Relaxed structures: Ni3PdGe4

In Ni3PdGe4, every Ni atom was replaced by Co, Ru or Pt. Each began in the structure of Ni3PdGe4, and the atoms and the lattice relaxed within its symmetry.

Ni3PdGe4 (Pm), relaxed in r2SCAN (VASP):
{"group": "Pm", "cell": {"a": 5.435, "b": 3.478, "c": 5.941, "beta": 90.23}, "sites": [["Ge", "1a", 0.1868, 0, 0.4015], ["Ge", "1a", 0.696, 0, 0.093], ["Ge", "1b", 0.2966, 0.5, 0.9286], ["Ge", "1b", 0.826, 0.5, 0.5772], ["Ni", "1a", 0.0018, 0, 0.8123], ["Ni", "1b", 0.4994, 0.5, 0.3024], ["Ni", "1b", 0.9906, 0.5, 0.1948], ["Pd", "1a", 0.5027, 0, 0.6902]]}

Ni3PdGe4 (Pm), relaxed in PBE (SIESTA):
{"group": "Pm", "cell": {"a": 5.536, "b": 3.536, "c": 5.958, "beta": 90.25}, "sites": [["Ge", "1a", 0.1858, 0, 0.3964], ["Ge", "1a", 0.6936, 0, 0.0972], ["Ge", "1b", 0.2972, 0.5, 0.9253], ["Ge", "1b", 0.8286, 0.5, 0.5807], ["Ni", "1a", 0.0042, 0, 0.8168], ["Ni", "1b", 0.4977, 0.5, 0.3051], ["Ni", "1b", 0.9878, 0.5, 0.1916], ["Pd", "1a", 0.5053, 0, 0.6867]]}

Co3PdGe4 (Pm), relaxed in PBEsol (VASP):
{"group": "Pm", "cell": {"a": 5.376, "b": 3.295, "c": 6.085, "beta": 90.52}, "sites": [["Co", "1a", 0.0018, 0, 0.8056], ["Co", "1b", 0.4966, 0.5, 0.2964], ["Co", "1b", 0.9912, 0.5, 0.2019], ["Ge", "1a", 0.1889, 0, 0.4108], ["Ge", "1a", 0.6993, 0, 0.0845], ["Ge", "1b", 0.2908, 0.5, 0.9399], ["Ge", "1b", 0.8272, 0.5, 0.5659], ["Pd", "1a", 0.5041, 0, 0.6951]]}

Co3PdGe4 (Pm), relaxed in r2SCAN (VASP):
{"group": "Pm", "cell": {"a": 5.38, "b": 3.31, "c": 6.137, "beta": 90.55}, "sites": [["Co", "1a", 0.0001, 0, 0.8046], ["Co", "1b", 0.4991, 0.5, 0.2922], ["Co", "1b", 0.9939, 0.5, 0.2047], ["Ge", "1a", 0.1882, 0, 0.4123], ["Ge", "1a", 0.7001, 0, 0.0837], ["Ge", "1b", 0.2897, 0.5, 0.9408], ["Ge", "1b", 0.827, 0.5, 0.5653], ["Pd", "1a", 0.502, 0, 0.6964]]}

Co3PdGe4 (Pm), relaxed in PBE (SIESTA):
{"group": "Pm", "cell": {"a": 5.501, "b": 3.34, "c": 6.184, "beta": 90.61}, "sites": [["Co", "1a", 0.0012, 0, 0.8075], ["Co", "1b", 0.497, 0.5, 0.2969], ["Co", "1b", 0.9914, 0.5, 0.2008], ["Ge", "1a", 0.1888, 0, 0.4095], ["Ge", "1a", 0.6997, 0, 0.0856], ["Ge", "1b", 0.2904, 0.5, 0.9395], ["Ge", "1b", 0.8278, 0.5, 0.5665], ["Pd", "1a", 0.5039, 0, 0.6938]]}

PdRu3Ge4 (Pm), relaxed in r2SCAN (VASP):
{"group": "Pm", "cell": {"a": 5.886, "b": 3.138, "c": 6.515, "beta": 90.44}, "sites": [["Ge", "1a", 0.1926, 0, 0.439], ["Ge", "1a", 0.6978, 0, 0.0654], ["Ge", "1b", 0.299, 0.5, 0.9462], ["Ge", "1b", 0.8147, 0.5, 0.5509], ["Pd", "1a", 0.5043, 0, 0.7029], ["Ru", "1a", 0.0032, 0, 0.8018], ["Ru", "1b", 0.4938, 0.5, 0.2952], ["Ru", "1b", 0.9946, 0.5, 0.1985]]}

PdRu3Ge4 (Pm), relaxed in PBE (SIESTA):
{"group": "Pm", "cell": {"a": 5.986, "b": 3.155, "c": 6.609, "beta": 90.49}, "sites": [["Ge", "1a", 0.192, 0, 0.4411], ["Ge", "1a", 0.6965, 0, 0.063], ["Ge", "1b", 0.3001, 0.5, 0.9474], ["Ge", "1b", 0.8141, 0.5, 0.5508], ["Pd", "1a", 0.5055, 0, 0.6999], ["Ru", "1a", 0.0037, 0, 0.804], ["Ru", "1b", 0.4937, 0.5, 0.2965], ["Ru", "1b", 0.9945, 0.5, 0.1974]]}

PdPt3Ge4 (Pm), relaxed in PBE (SIESTA):
{"group": "Pm", "cell": {"a": 5.861, "b": 3.73, "c": 6.229, "beta": 90.09}, "sites": [["Ge", "1a", 0.1877, 0, 0.4132], ["Ge", "1a", 0.6862, 0, 0.0868], ["Ge", "1b", 0.3103, 0.5, 0.9131], ["Ge", "1b", 0.8156, 0.5, 0.5864], ["Pd", "1a", 0.5034, 0, 0.6914], ["Pt", "1a", 0.0016, 0, 0.8067], ["Pt", "1b", 0.4981, 0.5, 0.311], ["Pt", "1b", 0.9971, 0.5, 0.1913]]}

PdPt3Ge4 (Pm), held on the lattice of Ni3PdGe4, relaxed in PBEsol (VASP):
{"group": "Pm", "cell": {"a": 5.425, "b": 3.472, "c": 5.874, "beta": 90.24}, "sites": [["Ge", "1a", 0.1749, 0, 0.4178], ["Ge", "1a", 0.6724, 0, 0.0823], ["Ge", "1b", 0.3265, 0.5, 0.9143], ["Ge", "1b", 0.825, 0.5, 0.5846], ["Pd", "1a", 0.5126, 0, 0.6845], ["Pt", "1a", 0.0116, 0, 0.8141], ["Pt", "1b", 0.4883, 0.5, 0.3179], ["Pt", "1b", 0.9888, 0.5, 0.1844]]}

PdPt3Ge4 (Pm), held on the lattice of Ni3PdGe4, relaxed in r2SCAN (VASP):
{"group": "Pm", "cell": {"a": 5.435, "b": 3.478, "c": 5.94, "beta": 90.23}, "sites": [["Ge", "1a", 0.1767, 0, 0.4188], ["Ge", "1a", 0.6742, 0, 0.0809], ["Ge", "1b", 0.3244, 0.5, 0.9164], ["Ge", "1b", 0.8238, 0.5, 0.583], ["Pd", "1a", 0.5099, 0, 0.6865], ["Pt", "1a", 0.0092, 0, 0.8119], ["Pt", "1b", 0.4909, 0.5, 0.3162], ["Pt", "1b", 0.991, 0.5, 0.1862]]}

PdPt3Ge4 (Pm), held on the lattice of Ni3PdGe4, relaxed in PBE (SIESTA):
{"group": "Pm", "cell": {"a": 5.536, "b": 3.536, "c": 5.958, "beta": 90.24}, "sites": [["Ge", "1a", 0.1754, 0, 0.4168], ["Ge", "1a", 0.6734, 0, 0.0837], ["Ge", "1b", 0.3254, 0.5, 0.9134], ["Ge", "1b", 0.8247, 0.5, 0.5853], ["Pd", "1a", 0.5128, 0, 0.6845], ["Pt", "1a", 0.0116, 0, 0.8143], ["Pt", "1b", 0.4881, 0.5, 0.3177], ["Pt", "1b", 0.9885, 0.5, 0.1844]]}
